Relaxed structures: AuInSTe

In AuInSTe, a fraction x of the Te atoms was replaced by Se. Every composition used one cell of 12 atoms with 3 of these sites, and the atoms and the lattice relaxed.

AuInSTe (Cm), relaxed in PBEsol (our DFT code):
{"group": "Cm", "cell": {"a": 7.583, "b": 4.373, "c": 7.337, "beta": 110.14}, "sites": [["Au", "2a", 0.4967, 0.5, 0.9913], ["In", "2a", 0.4937, 0, 0.4809], ["S", "2a", 0.122, 0, 0.3652], ["Te", "2a", 0.1287, 0.5, 0.8863]]}

AuInSTe (Cm), relaxed in GAM (VASP) (doubtful: this method may have relaxed the cell to another structure than the given one):
{"group": "Cm", "cell": {"a": 7.832, "b": 4.522, "c": 7.896, "beta": 109.37}, "sites": [["Au", "2a", 0.0188, 0, 0.0572], ["In", "2a", 0.0012, 0.5, 0.5028], ["S", "2a", 0.368, 0.5, 0.603], ["Te", "2a", 0.3709, 0, 0.1134]]}

AuInSTe (Cm), relaxed in r2SCAN (our DFT code):
{"group": "Cm", "cell": {"a": 7.684, "b": 4.433, "c": 7.385, "beta": 110.3}, "sites": [["Au", "2a", 0.0123, 0, 0.0366], ["In", "2a", 0.0043, 0.5, 0.5129], ["S", "2a", 0.373, 0.5, 0.6193], ["Te", "2a", 0.3692, 0, 0.1076]]}

AuInSTe (Cm), relaxed in HSE06 (our DFT code):
{"group": "Cm", "cell": {"a": 7.666, "b": 4.427, "c": 7.44, "beta": 110.09}, "sites": [["Au", "2a", 0.4873, 0.5, 0.9615], ["In", "2a", 0.4967, 0, 0.4905], ["S", "2a", 0.1273, 0, 0.3823], ["Te", "2a", 0.1299, 0.5, 0.8893]]}

Au3In3S3Te2Se (Cm), relaxed in GAM (VASP) (doubtful: this method may have relaxed the cell to another structure than the given one):
{"group": "Cm", "cell": {"a": 7.73, "b": 13.393, "c": 7.868, "beta": 109.12}, "sites": [["Au", "2a", 0.2975, 0, 0.9318], ["Au", "4b", 0.3175, 0.34, 0.9323], ["In", "2a", 0.3346, 0.5, 0.5034], ["In", "4b", 0.3351, 0.1665, 0.5062], ["S", "2a", 0.4684, 0, 0.4011], ["S", "4b", 0.4661, 0.3347, 0.401], ["Se", "2a", 0.4557, 0.5, 0.8668], ["Te", "4b", 0.4649, 0.1667, 0.8944]]}

Au3In3S3Te2Se (Cm), relaxed in r2SCAN (our DFT code) (doubtful: this method may have relaxed the cell to another structure than the given one):
{"group": "Cm", "cell": {"a": 7.596, "b": 13.16, "c": 7.385, "beta": 109.93}, "sites": [["Au", "2a", 0.3691, 0, 0.064], ["Au", "4b", 0.3474, 0.3404, 0.0616], ["In", "2a", 0.3336, 0.5, 0.5011], ["In", "4b", 0.3326, 0.1668, 0.4993], ["S", "2a", 0.2024, 0, 0.6095], ["S", "4b", 0.2028, 0.3346, 0.6097], ["Se", "2a", 0.2081, 0.5, 0.1225], ["Te", "4b", 0.1989, 0.1668, 0.0954]]}

Au3In3S3Te2Se (Cm), relaxed in HSE06 (our DFT code) (doubtful: this method may have relaxed the cell to another structure than the given one):
{"group": "Cm", "cell": {"a": 7.585, "b": 13.139, "c": 7.608, "beta": 109.34}, "sites": [["Au", "2a", 0.2941, 0, 0.9257], ["Au", "4b", 0.3156, 0.3405, 0.9264], ["In", "2a", 0.3346, 0.5, 0.5034], ["In", "4b", 0.3366, 0.1667, 0.5092], ["S", "2a", 0.4676, 0, 0.4013], ["S", "4b", 0.4673, 0.3339, 0.4012], ["Se", "2a", 0.4559, 0.5, 0.8685], ["Te", "4b", 0.4662, 0.1667, 0.8992]]}

Au3In3S3TeSe2 (Cm), relaxed in GAM (VASP) (doubtful: this method may have relaxed the cell to another structure than the given one):
{"group": "Cm", "cell": {"a": 7.632, "b": 13.224, "c": 7.811, "beta": 109.03}, "sites": [["Au", "2a", 0.0119, 0, 0.074], ["Au", "4b", 0.0308, 0.3269, 0.0742], ["In", "2a", 0.4955, 0, 0.4855], ["In", "4b", 0.4966, 0.3333, 0.4899], ["S", "2a", 0.3669, 0.5, 0.5974], ["S", "4b", 0.3654, 0.1676, 0.5973], ["Se", "4b", 0.3754, 0.3334, 0.1266], ["Te", "2a", 0.3654, 0, 0.0964]]}

Au3In3S3TeSe2 (Cm), relaxed in r2SCAN (our DFT code) (doubtful: this method may have relaxed the cell to another structure than the given one):
{"group": "Cm", "cell": {"a": 7.5, "b": 12.991, "c": 7.352, "beta": 109.89}, "sites": [["Au", "2a", 0.0105, 0, 0.0726], ["Au", "4b", 0.031, 0.3266, 0.0731], ["In", "2a", 0.4967, 0, 0.4907], ["In", "4b", 0.4979, 0.3335, 0.4931], ["S", "2a", 0.369, 0.5, 0.6066], ["S", "4b", 0.369, 0.1677, 0.6067], ["Se", "4b", 0.3712, 0.3334, 0.1138], ["Te", "2a", 0.3618, 0, 0.0859]]}

Au3In3S3TeSe2 (Cm), relaxed in HSE06 (our DFT code) (doubtful: this method may have relaxed the cell to another structure than the given one):
{"group": "Cm", "cell": {"a": 7.486, "b": 12.969, "c": 7.661, "beta": 109.01}, "sites": [["Au", "2a", 0.4845, 0.5, 0.9128], ["Au", "4b", 0.4642, 0.1734, 0.9126], ["In", "2a", 0.0078, 0.5, 0.5235], ["In", "4b", 0.0047, 0.1667, 0.5143], ["S", "2a", 0.1365, 0, 0.4075], ["S", "4b", 0.1355, 0.3333, 0.4075], ["Se", "4b", 0.1248, 0.1666, 0.8744], ["Te", "2a", 0.1364, 0.5, 0.9093]]}

AuInSSe (Cm), relaxed in PBEsol (our DFT code):
{"group": "Cm", "cell": {"a": 7.359, "b": 4.245, "c": 7.075, "beta": 110.36}, "sites": [["Au", "2a", 0.4815, 0.5, 0.9445], ["In", "2a", 0.0019, 0.5, 0.506], ["S", "2a", 0.1253, 0, 0.3763], ["Se", "2a", 0.1325, 0.5, 0.8968]]}

AuInSSe (Cm), relaxed in GAM (VASP) (doubtful: this method may have relaxed the cell to another structure than the given one):
{"group": "Cm", "cell": {"a": 7.545, "b": 4.357, "c": 7.696, "beta": 109.08}, "sites": [["Au", "2a", 0.4749, 0.5, 0.9245], ["In", "2a", 0.005, 0.5, 0.5151], ["S", "2a", 0.1338, 0, 0.4016], ["Se", "2a", 0.1275, 0.5, 0.8824]]}

AuInSSe (Cm), relaxed in r2SCAN (our DFT code) (doubtful: this method may have relaxed the cell to another structure than the given one):
{"group": "Cm", "cell": {"a": 7.409, "b": 4.277, "c": 7.261, "beta": 109.88}, "sites": [["Au", "2a", 0.4742, 0.5, 0.9229], ["In", "2a", 0.0044, 0.5, 0.5131], ["S", "2a", 0.1309, 0, 0.3925], ["Se", "2a", 0.1317, 0.5, 0.8951]]}

AuInSSe (Cm), relaxed in HSE06 (our DFT code) (doubtful: this method may have relaxed the cell to another structure than the given one):
{"group": "Cm", "cell": {"a": 7.396, "b": 4.271, "c": 7.499, "beta": 109.19}, "sites": [["Au", "2a", 0.0289, 0, 0.087], ["In", "2a", 0.4931, 0, 0.4791], ["S", "2a", 0.3658, 0.5, 0.5971], ["Se", "2a", 0.3711, 0, 0.1132]]}
